Relaxed structures: BaMgAlSn2

Shear strain was applied to BaMgAlSn2 between [001] and [100]. The strain is the decrease of the right angle between them, in hundredths of a radian. Only the atoms relaxed in the strained cells.

BaMgAlSn2 (I-4m2), relaxed in HISS (our DFT code):
{"group": "I-4m2", "cell": {"a": 4.715, "c": 12.632}, "sites": [["Al", "2c", 0, 0.5, 0.25], ["Ba", "2a", 0, 0, 0], ["Mg", "2d", 0, 0.5, 0.75], ["Sn", "4e", 0, 0, 0.3791]]}

BaMgAlSn2 (I-4m2), relaxed in LDA (SIESTA):
{"group": "I-4m2", "cell": {"a": 4.614, "c": 12.662}, "sites": [["Al", "2c", 0, 0.5, 0.25], ["Ba", "2a", 0, 0, 0], ["Mg", "2d", 0, 0.5, 0.75], ["Sn", "4e", 0, 0, 0.3808]]}

BaMgAlSn2 (I-4m2), +0.75% shear strain between [001] and [100], relaxed in r2SCAN (our DFT code):
{"group": "Cm", "cell": {"a": 13.755, "b": 4.686, "c": 4.686, "beta": 109.49}, "sites": [["Al", "2a", 0.25, 0.5, 0.2482], ["Ba", "2a", 0, 0, 0.0001], ["Mg", "2a", 0.25, 0, 0.7521], ["Sn", "2a", 0.1216, 0.5, 0.6207], ["Sn", "2a", 0.3784, 0, 0.3788]]}

BaMgAlSn2 (I-4m2), +0.75% shear strain between [001] and [100], relaxed in PBEsol (our DFT code):
{"group": "Cm", "cell": {"a": 13.519, "b": 4.65, "c": 4.65, "beta": 109.69}, "sites": [["Al", "2a", 0.25, 0, 0.752], ["Ba", "2a", 0, 0, 0.9998], ["Mg", "2a", 0.25, 0.5, 0.2478], ["Sn", "2a", 0.1191, 0.5, 0.6185], ["Sn", "2a", 0.3809, 0, 0.3819]]}

BaMgAlSn2 (I-4m2), +0.75% shear strain between [001] and [100], relaxed in HISS (our DFT code):
{"group": "Cm", "cell": {"a": 13.445, "b": 4.716, "c": 4.717, "beta": 110.11}, "sites": [["Al", "2a", 0.25, 0, 0.7515], ["Ba", "2a", 0.5, 0.5, 0.9998], ["Mg", "2a", 0.25, 0.5, 0.2482], ["Sn", "2a", 0.1209, 0.5, 0.6207], ["Sn", "2a", 0.3791, 0, 0.3798]]}

BaMgAlSn2 (I-4m2), +0.75% shear strain between [001] and [100], relaxed in HSE06 (our DFT code):
{"group": "Cm", "cell": {"a": 13.508, "b": 4.723, "c": 4.723, "beta": 110.03}, "sites": [["Al", "2a", 0.25, 0, 0.7518], ["Ba", "2a", 0.5, 0.5, 0.9998], ["Mg", "2a", 0.25, 0.5, 0.248], ["Sn", "2a", 0.1208, 0.5, 0.6203], ["Sn", "2a", 0.3792, 0, 0.3802]]}

BaMgAlSn2 (I-4m2), +1.5% shear strain between [001] and [100], relaxed in r2SCAN (our DFT code):
{"group": "Cm", "cell": {"a": 13.722, "b": 4.686, "c": 4.686, "beta": 109.11}, "sites": [["Al", "2a", 0.25, 0.5, 0.2464], ["Ba", "2a", 0.5, 0.5, 0.0003], ["Mg", "2a", 0.25, 0, 0.7542], ["Sn", "2a", 0.1216, 0.5, 0.6198], ["Sn", "2a", 0.3784, 0, 0.3793]]}

BaMgAlSn2 (I-4m2), +1.5% shear strain between [001] and [100], relaxed in PBEsol (our DFT code):
{"group": "Cm", "cell": {"a": 13.487, "b": 4.65, "c": 4.651, "beta": 109.31}, "sites": [["Al", "2a", 0.25, 0, 0.7539], ["Ba", "2a", 0, 0, 0.9997], ["Mg", "2a", 0.25, 0.5, 0.2456], ["Sn", "2a", 0.1191, 0.5, 0.6179], ["Sn", "2a", 0.3809, 0, 0.3829]]}

BaMgAlSn2 (I-4m2), +1.5% shear strain between [001] and [100], relaxed in HISS (our DFT code):
{"group": "Cm", "cell": {"a": 13.412, "b": 4.716, "c": 4.717, "beta": 109.73}, "sites": [["Al", "2a", 0.25, 0, 0.753], ["Ba", "2a", 0, 0, 0.9996], ["Mg", "2a", 0.25, 0.5, 0.2464], ["Sn", "2a", 0.121, 0.5, 0.6205], ["Sn", "2a", 0.379, 0, 0.3805]]}

BaMgAlSn2 (I-4m2), +1.5% shear strain between [001] and [100], relaxed in HSE06 (our DFT code):
{"group": "Cm", "cell": {"a": 13.475, "b": 4.723, "c": 4.723, "beta": 109.65}, "sites": [["Al", "2a", 0.25, 0, 0.7535], ["Ba", "2a", 0, 0, 0.9996], ["Mg", "2a", 0.25, 0.5, 0.246], ["Sn", "2a", 0.1207, 0.5, 0.6198], ["Sn", "2a", 0.3792, 0, 0.3812]]}

BaMgAlSn2 (I-4m2), +2.25% shear strain between [001] and [100], relaxed in r2SCAN (our DFT code):
{"group": "Cm", "cell": {"a": 13.689, "b": 4.686, "c": 4.687, "beta": 108.73}, "sites": [["Al", "2a", 0.25, 0.5, 0.2447], ["Ba", "2a", 0.5, 0.5, 0.0004], ["Mg", "2a", 0.25, 0, 0.7562], ["Sn", "2a", 0.1216, 0.5, 0.6189], ["Sn", "2a", 0.3784, 0, 0.3798]]}

BaMgAlSn2 (I-4m2), +2.25% shear strain between [001] and [100], relaxed in PBEsol (our DFT code):
{"group": "Cm", "cell": {"a": 13.454, "b": 4.65, "c": 4.651, "beta": 108.93}, "sites": [["Al", "2a", 0.25, 0, 0.7558], ["Ba", "2a", 0, 0, 0.9995], ["Mg", "2a", 0.25, 0.5, 0.2435], ["Sn", "2a", 0.1191, 0.5, 0.6175], ["Sn", "2a", 0.3809, 0, 0.3837]]}

BaMgAlSn2 (I-4m2), +2.25% shear strain between [001] and [100], relaxed in HISS (our DFT code):
{"group": "Cm", "cell": {"a": 13.379, "b": 4.716, "c": 4.717, "beta": 109.35}, "sites": [["Al", "2a", 0.25, 0, 0.7543], ["Ba", "2a", 0, 0, 0.9994], ["Mg", "2a", 0.25, 0.5, 0.2448], ["Sn", "2a", 0.121, 0.5, 0.6205], ["Sn", "2a", 0.379, 0, 0.3809]]}

BaMgAlSn2 (I-4m2), +2.25% shear strain between [001] and [100], relaxed in HSE06 (our DFT code):
{"group": "Cm", "cell": {"a": 13.442, "b": 4.723, "c": 4.723, "beta": 109.28}, "sites": [["Al", "2a", 0.25, 0, 0.7551], ["Ba", "2a", 0, 0, 0.9994], ["Mg", "2a", 0.25, 0.5, 0.244], ["Sn", "2a", 0.1207, 0.5, 0.6195], ["Sn", "2a", 0.3792, 0, 0.382]]}

BaMgAlSn2 (I-4m2), +2.25% shear strain between [001] and [100], relaxed in LDA (SIESTA):
{"group": "Cm", "cell": {"a": 13.379, "b": 4.614, "c": 4.614, "beta": 108.88}, "sites": [["Al", "2a", 0.25, 0, 0.7563], ["Ba", "2a", 0, 0, 0.9996], ["Mg", "2a", 0.25, 0.5, 0.2429], ["Sn", "2a", 0.1192, 0.5, 0.6172], ["Sn", "2a", 0.3808, 0, 0.384]]}
